Computed properties of Ni4AgCuSn2 (R3m)

The starting structure is that of Ni3Sn (Fm-3m), with 1/6 of the Ni replaced by Cu and 1/6 of the Ni replaced by Ag in one ordered arrangement.

Method
The geometry is from PBEsol (VASP, 500 eV cutoff) under symmetry constraints. Values from the machine-learned potential PET-OMat-S follow a separate relaxation.

Computing times, on virtual CPUs of a shared Intel Xeon server
Method | k-points | One run
PBEsol (VASP) | 9×9×9 | 2.1 min on 2 CPUs
r2SCAN (VASP) | 9×9×9 | 4.8 min on 4 CPUs
PET-OMat-S | n/a | under 1 s on 1 CPU
One run is the wall time to compute the 8-atom cell from scratch, at fixed geometry with those k-points, plus any analysis of its bands, orbitals and charges, which differs between methods.

A machine-learned potential finds that this structure, once disturbed, distorts and gains at least 65 meV per atom. The properties listed below are for a state with no moment on Ni. The density of states is a broadened average over interpolated bands, and can be 20% or more from the value at the Fermi level itself.

Properties
Property | Method and value
Formation energy (eV/atom) | PBEsol gives −0.021, PET-OMat-S gives 0.018
Volume per atom (Å³) | PBEsol gives 13.62, PET-OMat-S gives 14.20
Density of states at E_F (states/eV per atom) | PBEsol gives 0.54

It has no band gap in PBEsol, and the states at the Fermi level are mainly Ni d.

Stability
At 0 K, PET-OMat-S finds almost no stiffness against one strain.

Structure
{"space_group": "R3m (No. 160, hexagonal axes)", "abc_angstrom": [4.249, 4.249, 20.912], "angles": [90, 90, 120], "sites": [["Ni", "3a", 0, 0, 0.255], ["Ni", "3a", 0, 0, 0.8721], ["Ni", "3a", 0, 0, 0.744], ["Ni", "3a", 0, 0, 0.3776], ["Cu", "3a", 0, 0, 0.6268], ["Ag", "3a", 0, 0, 0.1234], ["Sn", "3a", 0, 0, 0.9949], ["Sn", "3a", 0, 0, 0.5061]]}